Relaxed structures: Ta5NbC2N4

In Ta5NbC2N4, every Ta atom was replaced by Ti, V or Zr. Each began in the structure of Ta5NbC2N4, and the atoms and the lattice relaxed within its symmetry.

Ta5NbC2N4 (Amm2), relaxed in PBEsol:
{"group": "Amm2", "cell": {"a": 5.819, "b": 9.002, "c": 5.249}, "sites": [["C", "4d", 0, 0.1976, 0.8007], ["N", "2a", 0, 0, 0.3957], ["N", "2b", 0.5, 0, 0.3878], ["N", "4e", 0.5, 0.1952, 0.805], ["Nb", "2a", 0, 0, 0.0061], ["Ta", "2b", 0.5, 0, 0], ["Ta", "8f", 0.2469, 0.1668, 0.4997]]}

Ti5NbC2N4 (Amm2), unstable to distortion according to a learned potential, relaxed in PBEsol:
{"group": "Amm2", "cell": {"a": 5.718, "b": 8.764, "c": 5.024}, "sites": [["C", "4d", 0, 0.2295, 0.2328], ["N", "2a", 0, 0, 0.5745], ["N", "2b", 0.5, 0, 0.6079], ["N", "4e", 0.5, 0.1963, 0.1929], ["Nb", "2a", 0, 0, 0.9774], ["Ti", "2b", 0.5, 0, 0.0013], ["Ti", "8f", 0.2553, 0.1653, 0.4969]]}

V5NbC2N4 (Amm2), relaxed in PBEsol:
{"group": "Amm2", "cell": {"a": 5.398, "b": 8.517, "c": 4.949}, "sites": [["C", "4d", 0, 0.2079, 0.7919], ["N", "2a", 0, 0, 0.4101], ["N", "2b", 0.5, 0, 0.3806], ["N", "4e", 0.5, 0.1918, 0.8097], ["Nb", "2a", 0, 0, 0.006], ["V", "2b", 0.5, 0, 0.9993], ["V", "8f", 0.2512, 0.1661, 0.5002]]}

Zr5NbC2N4 (Amm2), relaxed in PBEsol:
{"group": "Amm2", "cell": {"a": 6.057, "b": 9.232, "c": 5.586}, "sites": [["C", "4d", 0, 0.1836, 0.8065], ["N", "2a", 0, 0, 0.386], ["N", "2b", 0.5, 0, 0.3928], ["N", "4e", 0.5, 0.1984, 0.7931], ["Nb", "2a", 0, 0, 0.0199], ["Zr", "2b", 0.5, 0, 0.0033], ["Zr", "8f", 0.2501, 0.1671, 0.4997]]}

V5NbC2N4 (Amm2), held on the lattice of Ta5NbC2N4, relaxed in r2SCAN:
{"group": "Amm2", "cell": {"a": 5.85, "b": 9.049, "c": 5.273}, "sites": [["C", "4d", 0, 0.2005, 0.7964], ["N", "2a", 0, 0, 0.395], ["N", "2b", 0.5, 0, 0.3683], ["N", "4e", 0.5, 0.1852, 0.8207], ["Nb", "2a", 0, 0, 0.0075], ["V", "2b", 0.5, 0, 0.0025], ["V", "8f", 0.2447, 0.1675, 0.4982]]}

V5NbC2N4 (Amm2), held on the lattice of Ta5NbC2N4, relaxed in PBEsol:
{"group": "Amm2", "cell": {"a": 5.819, "b": 9.002, "c": 5.249}, "sites": [["C", "4d", 0, 0.202, 0.7959], ["N", "2a", 0, 0, 0.3972], ["N", "2b", 0.5, 0, 0.3707], ["N", "4e", 0.5, 0.1864, 0.8183], ["Nb", "2a", 0, 0, 0.0077], ["V", "2b", 0.5, 0, 0.0016], ["V", "8f", 0.2465, 0.167, 0.4986]]}
